TaMoCu3Al3 (Pmm2)

TaMoCu3Al3 was modelled from TiMoCu3Al3 (Pmm2; itself made from TiMoAl6 by substitution) by replacing Ti by Ta.

We optimised the atoms and lattice with plane-wave PBE in VASP, keeping the symmetry. For comparison we relaxed it with the machine-learned potential PET-OMat-S.

Computing times, on virtual CPUs of a shared server
Method | k-points | One run
PBE (VASP) | 10×9×5 | 4.4 min on 2 CPUs
r2SCAN (VASP) | 10×9×5 | 12 min on 4 CPUs
PET-OMat-S | n/a | under 1 s on 1 CPU
One run is the wall time to compute the 8-atom cell from scratch, at fixed geometry with those k-points, plus any analysis of its bands, orbitals and charges, which differs between methods.

The density of states is a broadened average over interpolated bands, and can be 20% or more from the value at the Fermi level itself.

data_TaMoCu3Al3
_symmetry_space_group_name_H-M 'Pmm2'
_symmetry_Int_Tables_number 25
_cell_length_a 3.704
_cell_length_b 3.832
_cell_length_c 8.167
_cell_angle_alpha 90
_cell_angle_beta 90
_cell_angle_gamma 90
loop_
_atom_site_label
_atom_site_fract_x
_atom_site_fract_y
_atom_site_fract_z
Al1 0.5 0.5 0.9938
Al2 0 0 0.5104
Al3 0.5 0 0.2446
Ta1 0.5 0.5 0.514
Cu1 0 0.5 0.2487
Cu2 0.5 0 0.749
Cu3 0 0.5 0.7529
Mo1 0 0 0.9867

Method | Formation energy (eV/atom) | Volume per atom (Å³) | Bulk modulus (GPa) | Density of states at E_F (states/eV per atom)
PBE | −0.025 | 14.49 | n/a | 0.57
PET-OMat-S | −0.027 | 14.38 | 139 | n/a

It has no band gap in PBE, and the states at the Fermi level are mainly Mo d, Ta d and Cu d. The force field EAM has no result, as it relaxes the crystal to another structure.

At 0 K, PET-OMat-S finds no imaginary vibration in a supercell of 32 atoms.